Relaxed structures: SnO

In SnO, one Sn atom in 16 was replaced by Mn or Tl. All runs used one cell of 32 atoms, in which the atoms and the lattice relaxed.

SnO (P4/nmm), relaxed in r2SCAN+rVV10:
{"group": "P4/nmm", "origin": 2, "cell": {"a": 3.793, "c": 4.764}, "sites": [["O", "2a", 0.25, 0.75, 0], ["Sn", "2c", 0.25, 0.25, 0.2406]]}

Mn substituting for Sn in SnO (P4/nmm), 1 in 16, spin-polarized, relaxed in r2SCAN+rVV10:
{"group": "I4mm", "cell": {"a": 10.706, "c": 9.463}, "sites": [["Mn", "2a", 0, 0, 0.789], ["O", "8c", 0.1249, 0.1249, 0.3688], ["O", "8c", 0.1266, 0.1266, 0.8753], ["O", "16e", 0.1238, 0.3741, 0.3762], ["Sn", "2a", 0, 0, 0.2465], ["Sn", "4b", 0, 0.5, 0.2557], ["Sn", "8c", 0.2482, 0.2482, 0.7526], ["Sn", "8d", 0, 0.2466, 0.4932], ["Sn", "8d", 0, 0.2492, 0.9959]]}

Mn substituting for Sn in SnO (P4/nmm), 1 in 16, spin-polarized, relaxed in rVV10:
{"group": "I4mm", "cell": {"a": 10.995, "c": 9.817}, "sites": [["Mn", "2a", 0, 0, 0.8038], ["O", "8c", 0.1248, 0.1248, 0.3699], ["O", "8c", 0.1253, 0.1253, 0.8749], ["O", "16e", 0.1241, 0.3745, 0.3749], ["Sn", "2a", 0, 0, 0.2508], ["Sn", "4b", 0, 0.5, 0.2564], ["Sn", "8c", 0.2482, 0.2482, 0.7548], ["Sn", "8d", 0, 0.2475, 0.4906], ["Sn", "8d", 0, 0.2511, 0.9932]]}

Tl substituting for Sn in SnO (P4/nmm), 1 in 16, relaxed in r2SCAN+rVV10:
{"group": "I4mm", "cell": {"a": 10.704, "c": 9.54}, "sites": [["O", "8c", 0.1255, 0.1255, 0.3769], ["O", "8c", 0.1319, 0.1319, 0.8838], ["O", "16e", 0.1231, 0.3763, 0.3734], ["Sn", "2a", 0, 0, 0.2577], ["Sn", "4b", 0, 0.5, 0.253], ["Sn", "8c", 0.2488, 0.2488, 0.7575], ["Sn", "8d", 0, 0.2465, 0.9951], ["Sn", "8d", 0, 0.2542, 0.4944], ["Tl", "2a", 0, 0, 0.7176]]}

Tl substituting for Sn in SnO (P4/nmm), 1 in 16, relaxed in rVV10:
{"group": "I4mm", "cell": {"a": 10.982, "c": 9.903}, "sites": [["O", "8c", 0.1255, 0.1255, 0.377], ["O", "8c", 0.1321, 0.1321, 0.8835], ["O", "16e", 0.123, 0.3763, 0.3733], ["Sn", "2a", 0, 0, 0.2603], ["Sn", "4b", 0, 0.5, 0.2559], ["Sn", "8c", 0.2488, 0.2488, 0.7601], ["Sn", "8d", 0, 0.2465, 0.9926], ["Sn", "8d", 0, 0.2538, 0.4919], ["Tl", "2a", 0, 0, 0.7218]]}
